Crystal record: GdCrBi3 (Pbcm)

The starting structure is that of PrCrSb3 (Pbcm), with Pr replaced by Gd, and Sb replaced by Bi.

VASP relaxed the atoms and the lattice in PBE+U, with PBE PAW potentials (Cr_pv, Gd, Bi), a 520 eV cutoff, Gaussian smearing of 0.1 eV, U = 6 eV on Gd f and 2×4×4 k-points along the computed cell's own vectors. The spins are collinear and spin–orbit coupling is left out, so no moment has an orbital part. An atom's moment is the part within a sphere round it, so the atoms' moments needn't add up to the cell's. In a test, such moments on V to Ni lay typically 0.2 to 0.4 μB from measured ordered moments. In a test, a search of spin orders like the one below ended with antiparallel spins for three in four known antiferromagnets, and with parallel ones for seven in eight ferromagnets.

Computing times, on virtual CPUs of a shared server
Method | k-points | Work | Runs | Total CPU time
PBE+U (VASP) | 2×4×4 | 1 cell of 20 atoms, relaxed | 8 | 52 h
A total includes any relaxation, mostly from another method's geometry, and further runs for band edges, spin states, other properties or references, whose cells and meshes can differ.

The PBE+U formation energy is against the pure elements, each relaxed by the same method, and has no fitted corrections. In a test on known compounds, such values lay typically 0.05 eV per atom from measured enthalpies, and over 0.18 in one case of ten. It doesn't show whether the crystal is stable against other compounds.

Net spin moment of the 20-atom cell: PBE+U gives 16.94 μB
Formation energy: PBE+U gives −0.186 eV/atom
Volume: PBE+U gives 27.29 Å³ per atom

In PBE+U the state given has antiparallel spins that don't cancel, and no gap or one of under 0.1 eV. Its spins started with sizes of 3 μB on Cr and 7 μB on Gd. The crystal was first relaxed from a start with the spin of Gd opposed to those of the 3d metals, and two other patterns of signs were then tried at that geometry. The first state is the one given. The nearest other had antiparallel spins that cancel, and lay 5 meV per atom of Cr or Gd above it. So small a difference leaves the true order open. The relaxation kept the symmetry of the atoms and their starting spins. Any distortions of under 0.02 Å were then averaged out.

The crystal is orthorhombic, Pbcm (No. 57), with a = 13.123 Å, b = 6.506 Å, c = 6.392 Å. These and the sites are of the conventional cell, and the computed one has 20 atoms.

Element | Site | Position | Spin moment in PBE+U (μB)
Cr | 4c | 0.1015, 1/4, 0 | −3.05
Gd | 4d | 0.6917, 0.0038, 1/4 | 6.94
Bi | 4c | 0.4985, 1/4, 0 | −0.04
Bi | 4d | 0.0626, 0.6042, 1/4 | 0.18
Bi | 4d | 0.2351, 0.0016, 1/4 | 0.09